Relaxed structures from a DFT study of interstitial W in TiO2 (P42/mnm)

They can include metastable forms and reference structures, such as a clean host or a free molecule. Learned potentials proposed many of the starting structures, and made any amorphous part.

A periodic cell (O52Ti26W, charge +5, net moment 1 μB), relaxed in DD-RSH-CAM:
79
Lattice="9.1927 0 -2.9531 0 4.5963 -8.8593 4.5963 9.1927 0" pbc="T T T"
Ti 6.875 4.582 -10.359
Ti 6.839 7.209 -10.369
O 8.442 5.595 -10.322
O 10.019 8.346 -10.336
O 8.234 10.111 -10.329
Ti 11.432 11.174 -10.324
O 9.864 12.787 -10.309
O 6.015 5.832 -8.986
O 12.232 12.489 -8.964
Ti 0.197 4.623 -8.884
O 1.41 6.036 -8.856
O 3.119 7.853 -8.856
W 4.342 4.61 -8.777
Ti 9.397 4.664 -8.828
O 10.628 6.034 -8.847
O 7.708 7.826 -8.841
Ti 4.559 9.184 -8.825
Ti 9.104 9.235 -8.825
O 10.572 10.548 -8.815
O 5.967 10.6 -8.847
O 7.711 12.45 -8.841
O 5.398 3.718 -7.454
O 0.895 3.7 -7.376
O 8.304 5.506 -7.404
O 3.648 5.556 -7.434
Ti 2.179 7.104 -7.374
O 5.432 8.27 -7.399
O 10.021 8.305 -7.378
O 3.689 10.064 -7.366
O 8.264 10.101 -7.374
O 12.895 10.142 -7.391
Ti 11.552 11.514 -7.393
Ti 6.921 6.864 -7.339
Ti 11.478 6.952 -7.348
Ti 6.812 11.405 -7.298
O 3.142 3.198 -5.904
O 7.72 3.205 -5.903
Ti 9.135 4.666 -5.913
O 5.964 5.971 -5.93
O 10.574 6.044 -5.881
O 3.141 7.835 -5.896
O 7.714 7.768 -5.929
O 12.33 7.837 -5.888
Ti 4.616 9.109 -5.886
Ti 9.231 9.215 -5.933
O 5.974 10.59 -5.884
O 10.581 10.61 -5.922
Ti 4.617 4.495 -5.768
Ti 6.901 2.221 -4.453
Ti 6.8 6.888 -4.476
O 8.304 0.924 -4.419
Ti 2.268 2.322 -4.398
O 0.864 3.715 -4.409
O 5.412 3.668 -4.399
O 10.005 3.731 -4.428
O 3.681 5.502 -4.44
O 8.254 5.523 -4.441
Ti 11.441 6.964 -4.437
O 5.429 8.293 -4.421
O 9.987 8.318 -4.41
O 8.251 10.108 -4.435
O 7.71 3.261 -2.991
Ti 9.086 4.679 -2.978
O 5.942 5.993 -2.955
O 10.553 5.976 -2.984
O 7.673 7.793 -2.968
Ti 8.929 9.138 -3.041
Ti 4.55 9.268 -2.952
O 1.388 1.419 -2.934
O 3.126 3.232 -2.933
Ti 4.429 4.671 -2.921
O 6.079 1.285 -2.838
O 12.236 7.923 -2.844
Ti 2.16 2.442 -1.482
O 5.408 3.748 -1.479
O 3.664 5.557 -1.452
Ti 6.748 6.797 -1.516
O 5.455 8.299 -1.481
O 3.664 0.91 -1.421

A periodic cell (O52Ti26W, charge +2, net moment 2 μB), relaxed in DD-RSH-CAM:
79
Lattice="9.1927 0 -2.9531 0 4.5963 -8.8593 4.5963 9.1927 0" pbc="T T T"
O 8.28 10.022 -10.351
O 10.174 12.904 -10.391
O 8.215 5.479 -10.266
Ti 6.875 6.975 -10.347
O 10.109 8.368 -10.307
Ti 11.513 11.411 -10.316
Ti 4.927 4.511 -8.858
O 10.593 6.036 -8.862
O 1.155 6.244 -8.856
O 3.212 7.779 -8.853
O 7.801 7.803 -8.853
Ti 4.595 9.191 -8.852
O 5.984 10.607 -8.854
O 8.021 12.157 -8.851
O 12.426 12.35 -8.867
W 2.303 4.613 -8.85
Ti 9.227 4.618 -8.827
O 6.02 6.039 -8.843
Ti 9.208 9.166 -8.829
O 10.601 10.62 -8.836
O 0.994 3.802 -7.457
O 3.611 5.392 -7.446
O 8.313 5.491 -7.397
Ti 6.926 6.922 -7.371
Ti 11.491 6.887 -7.353
O 5.504 8.317 -7.375
O 10.104 8.31 -7.371
O 3.711 10.06 -7.37
O 12.924 10.075 -7.358
Ti 11.573 11.464 -7.374
O 5.586 3.724 -7.315
Ti 2.282 7.027 -7.34
O 8.29 10.019 -7.345
Ti 6.921 11.356 -7.346
O 3.199 3.16 -5.913
O 7.803 3.186 -5.889
Ti 4.585 4.588 -5.884
Ti 9.146 4.588 -5.905
O 5.983 6.027 -5.919
O 10.592 6.026 -5.909
O 3.209 7.8 -5.886
O 7.798 7.766 -5.89
Ti 4.628 9.153 -5.9
Ti 9.242 9.207 -5.887
O 6.003 10.585 -5.883
O 10.587 10.605 -5.909
O 10.101 3.775 -4.457
Ti 6.901 6.903 -4.452
O 12.804 10.063 -4.483
Ti 2.299 2.305 -4.425
Ti 6.819 2.326 -4.425
O 0.895 3.716 -4.431
O 5.466 3.714 -4.44
O 3.7 5.49 -4.435
O 8.285 5.482 -4.427
Ti 11.464 6.874 -4.435
O 5.497 8.299 -4.41
O 10.077 8.297 -4.403
O 8.302 10.072 -4.414
O 3.192 3.205 -2.964
O 7.789 3.17 -2.961
Ti 9.192 4.62 -2.968
O 5.986 5.99 -2.959
O 12.371 7.75 -2.955
Ti 4.619 9.204 -2.96
Ti 9.159 9.171 -2.971
Ti 8.865 0.085 -2.939
O 1.399 1.435 -2.934
O 5.966 1.438 -2.931
Ti 4.559 4.631 -2.944
O 10.589 5.986 -2.945
O 3.216 7.762 -2.925
O 7.796 7.753 -2.934
Ti 2.272 2.423 -1.498
O 5.485 3.729 -1.476
O 3.692 5.471 -1.47
Ti 6.913 6.746 -1.516
O 3.616 0.799 -1.394
O 5.598 8.405 -1.392

A periodic cell (O52Ti26W, charge +3, net moment 3 μB), relaxed in DD-RSH-CAM:
79
Lattice="9.1927 0 -2.9531 0 4.5963 -8.8593 4.5963 9.1927 0" pbc="T T T"
Ti 6.885 7.01 -10.367
O 10.179 12.9 -10.384
O 8.211 5.486 -10.273
O 10.111 8.365 -10.311
O 8.278 10.021 -10.348
Ti 11.502 11.376 -10.293
Ti 5.035 4.544 -8.857
W 2.301 4.601 -8.852
O 10.608 6.035 -8.872
O 1.196 6.227 -8.858
O 3.21 7.783 -8.857
O 7.807 7.811 -8.853
Ti 4.597 9.193 -8.852
O 12.418 12.354 -8.873
Ti 9.256 4.628 -8.84
O 6.04 6.052 -8.844
Ti 9.213 9.15 -8.819
O 5.987 10.603 -8.85
O 10.599 10.608 -8.83
O 7.994 12.163 -8.848
O 0.968 3.837 -7.491
O 3.633 5.36 -7.489
O 8.318 5.498 -7.405
Ti 6.945 6.948 -7.35
O 5.511 8.32 -7.375
O 10.107 8.306 -7.368
O 3.709 10.057 -7.368
O 12.932 10.076 -7.353
Ti 11.601 11.461 -7.379
O 5.596 3.724 -7.321
Ti 2.27 7.062 -7.337
O 8.294 10.014 -7.341
Ti 6.948 11.316 -7.338
O 3.19 3.162 -5.918
O 7.801 3.186 -5.89
Ti 4.572 4.586 -5.896
Ti 9.118 4.588 -5.932
O 5.981 6.031 -5.923
O 10.592 6.018 -5.918
O 3.216 7.797 -5.89
O 7.798 7.773 -5.881
Ti 4.633 9.147 -5.897
Ti 9.271 9.206 -5.865
O 6.003 10.585 -5.882
O 10.589 10.605 -5.91
O 10.096 3.777 -4.459
Ti 11.445 6.846 -4.451
Ti 6.888 6.9 -4.457
O 12.794 10.065 -4.479
Ti 2.299 2.302 -4.425
Ti 6.789 2.329 -4.422
O 0.891 3.716 -4.439
O 5.457 3.715 -4.445
O 3.703 5.489 -4.444
O 8.282 5.484 -4.43
Ti 2.309 6.89 -4.391
O 5.495 8.3 -4.402
O 10.071 8.292 -4.394
O 8.307 10.074 -4.405
O 3.194 3.205 -2.965
O 7.79 3.181 -2.969
Ti 9.18 4.638 -2.98
O 5.98 5.993 -2.956
O 12.35 7.737 -2.954
Ti 9.132 9.161 -2.958
O 1.41 1.434 -2.928
O 5.973 1.437 -2.926
Ti 4.561 4.642 -2.947
O 10.582 5.979 -2.944
O 3.215 7.758 -2.921
O 7.782 7.755 -2.927
Ti 4.628 9.206 -2.95
Ti 13.355 9.245 -2.942
Ti 2.249 2.473 -1.508
O 5.488 3.733 -1.477
O 3.686 5.47 -1.47
Ti 6.928 6.723 -1.511
O 3.634 0.762 -1.355
O 5.567 8.432 -1.356
